Relaxed structures: GaAs

Films of GaAs with (11-20) faces were cut to different thicknesses. Each has the bulk's composition, and bare surfaces. The in-plane lattice was held at the bulk's, and all atoms relaxed.

The (11-20) surface of GaAs (P63mc), 4.1 Å film, relaxed in PBE (GPAW):
8
Lattice="6.6989 0 0 0 7.0429 0 0 0 15.0257" pbc="T T F"
As 4.317 1.088 6.267
As 0.967 5.955 6.267
Ga 6.576 0.9 7.21
Ga 3.226 6.143 7.21
Ga 3.226 2.621 7.815
Ga 6.576 4.422 7.815
As 0.967 2.433 8.759
As 4.317 4.61 8.759

The (11-20) surface of GaAs (P63mc), 6.1 Å film, relaxed in PBE (GPAW):
12
Lattice="6.6989 0 0 0 7.0429 0 0 0 17.0515" pbc="T T F"
As 4.219 1.325 6.273
As 0.87 5.718 6.273
Ga 6.543 0.819 6.887
Ga 3.193 6.224 6.887
Ga 3.506 2.232 8.526
As 0.948 2.368 8.526
As 4.297 4.675 8.526
Ga 0.157 4.811 8.526
Ga 6.543 0.819 10.165
Ga 3.193 6.224 10.165
As 4.219 1.325 10.779
As 0.87 5.718 10.779

The (11-20) surface of GaAs (P63mc), 8.1 Å film, relaxed in PBE (GPAW):
16
Lattice="6.6989 0 0 0 7.0429 0 0 0 19.0772" pbc="T T F"
As 4.211 1.281 6.268
As 0.861 5.762 6.268
Ga 6.505 0.808 6.985
Ga 3.156 6.235 6.985
Ga 3.449 2.29 8.425
Ga 0.1 4.753 8.425
As 0.921 2.368 8.544
As 4.27 4.675 8.544
As 4.27 1.153 10.533
As 0.921 5.889 10.533
Ga 0.1 1.231 10.653
Ga 3.449 5.812 10.653
Ga 3.156 2.713 12.093
Ga 6.505 4.329 12.093
As 0.861 2.24 12.809
As 4.211 4.803 12.809

The (11-20) surface of GaAs (P63mc), 10.1 Å film, relaxed in PBE (GPAW):
20
Lattice="6.6989 0 0 0 7.0429 0 0 0 21.1029" pbc="T T F"
As 4.19 1.293 6.281
As 0.841 5.75 6.281
Ga 6.487 0.803 6.966
Ga 3.137 6.24 6.966
Ga 3.433 2.287 8.449
Ga 0.084 4.756 8.449
As 0.911 2.377 8.507
As 4.26 4.666 8.507
Ga 0.073 1.188 10.551
As 4.251 1.181 10.551
As 0.902 5.862 10.551
Ga 3.422 5.855 10.551
As 0.911 2.377 12.596
As 4.26 4.666 12.596
Ga 3.433 2.287 12.654
Ga 0.084 4.756 12.654
Ga 6.487 0.803 14.137
Ga 3.137 6.24 14.137
As 4.19 1.293 14.822
As 0.841 5.75 14.822
